Computed properties of In4SSe3Te2 (R3m)

In4SSe3Te2 was derived from Sb4SSe3Te2 (R3m; itself made from Sb2Te3 by substitution) by replacing Sb by In.

Our DFT code relaxed the cell in r2SCAN+D3(BJ), with our DFT code's soft PAW datasets, plane waves to 500 eV, Gaussian smearing of 0.1 eV. That geometry also served for PBEsol+D3(BJ) (VASP). A copy was also relaxed with the hybrid HSE06+D3(BJ) (our DFT code) and rVV10 (our DFT code).

Computing times, on virtual CPUs of a shared AMD EPYC server
Method | k-points | One run
r2SCAN+D3(BJ) (our DFT code) | 9×9×9 | 2.5 min on 2 CPUs
rVV10 (our DFT code) | 9×9×9 | 2.8 min on 1 CPU
PBEsol+D3(BJ) (VASP) | 9×9×9 | not given
r2SCAN+D4 (VASP) | 9×9×9 | not given
HSE06+D3(BJ) (our DFT code) | 9×9×9 | 2 min on 16 CPUs
One run is the wall time to compute the 10-atom cell from scratch, at fixed geometry with those k-points, plus any analysis of its bands, orbitals and charges, which differs between methods.

The formation energy's elemental references include the S8 molecule. HSE06+D3(BJ) (our DFT code): In tests on layered crystals, this functional made a layer's own lattice about 1% too small, and put the layers about 3% too close. HSE06+D3(BJ) tends to make a metal's bands too wide and its moments too large, so a GGA is often nearer to measurement. The density of states is a broadened average over interpolated bands, and can be 20% or more from the value at the Fermi level itself.

Method | Formation energy (eV/atom) | Volume per atom (Å³) | Density of states at E_F (states/eV per atom) | Highest phonon at Γ (cm⁻¹)
r2SCAN+D3(BJ) | −0.558 | 26.71 | 0.16 | 247
HSE06+D3(BJ) | −0.519 | 25.27 | 0.10 | n/a
rVV10 | −0.382 | 27.78 | 0.27 | 221
PBEsol+D3(BJ) | n/a | n/a | 0.23 | n/a

It has no band gap in r2SCAN+D3(BJ). It has none in HSE06+D3(BJ) either.

At 0 K, r2SCAN+D3(BJ) finds it unstable, with imaginary vibration at the zone centre (down to 62i cm⁻¹).

The crystal is trigonal (R3m). Its primitive cell in POSCAR format:
In4SSe3Te2
1.0
2.0068 3.476 0
-2.0068 3.476 0
0 -2.3173 19.1476
S Se In Te
1 3 4 2
Direct
0.3885 0.3885 0.1655
0.608 0.608 0.8239
0.8899 0.8899 0.6698
0.5016 0.5016 0.5048
0.7019 0.7019 0.1057
0.8037 0.8037 0.411
0.2007 0.2007 0.6021
0.2975 0.2975 0.8924
0.9998 0.9998 0.9993
0.1085 0.1085 0.3256